Relaxed structures: SiO2

In SiO2, one O atom in 16 (site 6 of 8) was replaced by N, F or P. All runs used one cell of 24 atoms, in which the atoms and the lattice relaxed.

N substituting for O (site 6 of 8) in SiO2 (P1), 1 in 16, spin-polarized, relaxed in PBEsol (VASP):
24
Lattice="3.0575 -3.5344 -6.1203 -3.4072 3.3727 -6.0528 3.3777 6.9518 0.0861" pbc="T T T"
Si 2.178 6.315 -10.568
O 3.42 5.83 -9.636
Si -1.383 2.095 -9.202
O 2.165 2.673 -8.433
O 0.26 4.492 -8.099
O 5.214 4.497 -8.118
N -0.27 1.764 -7.928
Si 0.839 3.037 -7.58
O 6.104 3.071 -6.046
O 1.181 3.171 -6.005
O -0.578 1.889 -4.526
O 4.347 1.894 -4.497
Si 0.662 2.941 -4.488
O 2.591 -0.091 -4.145
O 5.071 4.379 -3.972
O 1.017 6.849 -4.045
O 0.14 4.338 -3.851
Si 3.127 1.353 -3.578
O 1.899 2.413 -3.58
Si 1.584 8.296 -3.514
Si 0.459 5.684 -3.029
O 0.694 -0.735 -2.404
O 1.592 5.444 -1.872
Si 2.721 6.569 -1.502

P substituting for O (site 6 of 8) in SiO2 (P1), 1 in 16, spin-polarized, relaxed in PBEsol (VASP):
24
Lattice="2.8953 -3.5623 -6.1743 -3.5369 3.1794 -6.137 3.506 6.9209 0.293" pbc="T T T"
Si 1.974 6.106 -10.578
O 3.273 5.718 -9.672
Si -1.635 1.799 -9.308
O 2.075 2.649 -8.437
O -0.002 4.206 -8.055
O 5.03 4.44 -8.048
P -0.433 0.968 -7.62
Si 0.759 2.852 -7.5
O 5.971 3.026 -5.991
O 1.214 3.156 -5.961
O -0.631 1.918 -4.566
Si 0.663 2.904 -4.454
O 4.338 1.814 -4.343
O 2.654 -0.221 -4.07
O 1.128 6.786 -3.97
O 4.954 4.356 -3.907
O 0.198 4.295 -3.766
Si 3.092 1.243 -3.48
O 1.842 2.27 -3.542
Si 1.629 8.249 -3.416
Si 0.528 5.642 -2.948
O 0.585 -0.676 -2.522
O 1.638 5.397 -1.767
Si 2.742 6.548 -1.392
